Relaxed structures: NbSn2

In NbSn2, every Nb atom was replaced by V, Zr, Hf or Ta. Each began in the structure of NbSn2, and the atoms and the lattice relaxed within its symmetry.

NbSn2 (P6422), relaxed in PBEsol (GPAW):
{"group": "P6_422", "cell": {"a": 5.324, "c": 7.393}, "sites": [["Nb", "3c", 0, 0.5, "1/3"], ["Sn", "6i", 0.1676, 0.3352, 0]]}

VSn2 (P6422), spin-polarized, relaxed in PBEsol (GPAW):
{"group": "P6_422", "cell": {"a": 5.212, "c": 7.284}, "sites": [["Sn", "6i", 0.1697, 0.3394, 0], ["V", "3c", 0, 0.5, "1/3"]]}

ZrSn2 (P6422), relaxed in r2SCAN (VASP):
{"group": "P6_422", "cell": {"a": 5.544, "c": 7.697}, "sites": [["Sn", "6i", 0.1672, 0.3345, 0], ["Zr", "3c", 0, 0.5, "1/3"]]}

HfSn2 (P6422), relaxed in PBEsol (GPAW):
{"group": "P6_422", "cell": {"a": 5.451, "c": 7.597}, "sites": [["Hf", "3c", 0, 0.5, "1/3"], ["Sn", "6i", 0.1676, 0.3352, 0]]}

HfSn2 (P6422), relaxed in r2SCAN (VASP):
{"group": "P6_422", "cell": {"a": 5.497, "c": 7.641}, "sites": [["Hf", "3c", 0, 0.5, "1/3"], ["Sn", "6i", 0.1674, 0.3349, 0]]}

TaSn2 (P6422), relaxed in PBEsol (GPAW):
{"group": "P6_422", "cell": {"a": 5.327, "c": 7.377}, "sites": [["Sn", "6i", 0.1675, 0.335, 0], ["Ta", "3c", 0, 0.5, "1/3"]]}

VSn2 (P6422), held on the lattice of NbSn2, spin-polarized, relaxed in PBEsol (GPAW):
{"group": "P6_422", "cell": {"a": 5.324, "c": 7.392}, "sites": [["Sn", "6i", 0.1702, 0.3405, 0], ["V", "3c", 0, 0.5, "1/3"]]}

VSn2 (P6422), held on the lattice of NbSn2, spin-polarized, relaxed in r2SCAN (VASP) (doubtful):
{"group": "P6_422", "cell": {"a": 5.376, "c": 7.447}, "sites": [["Sn", "6i", 0.1699, 0.3398, 0], ["V", "3c", 0, 0.5, "1/3"]]}
